In2PbMnCl6 (R-3)

The starting structure is a calculated one from the Alexandria database (agm004963561).

Structure relaxed by r2SCAN in the program VASP. Also run on that structure: the hybrid HSE06 (VASP). Relaxed separately: PBEsol (VASP).

Computing times, on virtual CPUs of a shared Intel Xeon server
Method | k-points | One run
r2SCAN (VASP) | 5×5×5 | not given
r2SCAN (GPAW) | 5×5×5 | 18 min on 8 CPUs
PBEsol (VASP) | 5×5×5 | not given
MS2 (GPAW) | 5×5×5 | 13 min on 8 CPUs
TASK (GPAW) | 5×5×5 | 7.7 min on 8 CPUs
r2SCANh (VASP) | 3×3×3 | not given
HSE06 (VASP) | 3×3×3 | not given
HSE06+BSE (VASP) | 4×4×4 | not given
PBEsol+DMFT (w2dynamics) | 6×6×6 | not given
One run is the wall time to compute the 10-atom cell from scratch, at fixed geometry with those k-points, plus any analysis of its bands, orbitals and charges, which differs between methods. The time of a method with +BSE in its name includes its semilocal bands and screening, but not the run whose gap it borrows. DMFT's k-points and times are for primitive cells, which can have fewer atoms, and one run covers its bands and all the iterations of its loop.

Spin-orbit coupling is left out of the properties listed below, though the crystal holds Pb. The formation energy's elemental references include antiferromagnetic fcc Mn. The spins were started parallel, and another order may lie lower.

Method | Band gap (eV) | Formation energy (eV/atom) | Spin moment per atom (μB) | Volume per atom (Å³)
r2SCAN | 2.51 | −1.259 | 0.50 | 29.11
HSE06 | 3.42 | n/a | 0.50 | n/a
PBEsol | 1.52 | −0.968 | 0.50 | 27.92

In r2SCAN the valence edge is mainly Mn d and Cl p; the conduction edge is mainly Mn d and Pb p. Dynamical mean-field theory (PBEsol+DMFT in w2dynamics; U = 6.8 eV and J = 0.76 eV on Mn d; a static U of 4 eV on Cl p) describes the paramagnet at 600 K. Such results depend on U and J, and a gap is typically 0.6 eV off. The paramagnet is an insulator, whose states are 11% Mn d just below the gap and 0% just above. It has a gap of about 3.2 eV and unscreened d moments of up to 4.8 μB. Excitons were added by the Bethe-Salpeter equation (HSE06+BSE, in VASP), on r2SCAN bands moved rigidly to the gap of HSE06. In tests, such excitons' binding energies lay 10 to 90% above those of published calculations. The ions are held still. In a polar crystal their screening weakens the real binding, at times severalfold if it is well under 1 eV. In a magnet the binding energy is rough, and excitons that flip a spin are left out. The equation's k-mesh and limited bands can put its refractive index 5% off, or 10% near the absorption edge. HSE06's gap is often 1 to 3 eV too narrow in a wide-gap crystal, and about 1 eV in a thin film, which puts the excitons too low by as much, and an index up to 15% too high. In HSE06+BSE, the lowest direct exciton's binding energy is 0.62 eV and the mean refractive index at 589 nm is 2.22. The binding energy counts from the smallest direct gap, and that exciton is dark or weak.

At 0 K, the machine-learned potential MACE-MPA-0 finds no imaginary vibration in a supercell of 80 atoms.

The crystal is trigonal (R-3). Its primitive cell in JSON:
{"lattice_angstrom": [[3.815, 2.2026, 5.7737], [-3.815, 2.2026, 5.7737], [0.0, -4.4052, 5.7737]], "species": ["Cl", "Cl", "Cl", "Cl", "Cl", "Cl", "Mn", "In", "In", "Pb"], "fractional": [[0.2897, 0.6568, 0.8102], [0.7103, 0.3432, 0.1898], [0.8102, 0.2897, 0.6568], [0.1898, 0.7103, 0.3432], [0.6568, 0.8102, 0.2897], [0.3432, 0.1898, 0.7103], [0.5, 0.5, 0.5], [0.2737, 0.2737, 0.2737], [0.7263, 0.7263, 0.7263], [0.0, 0.0, 0.0]]}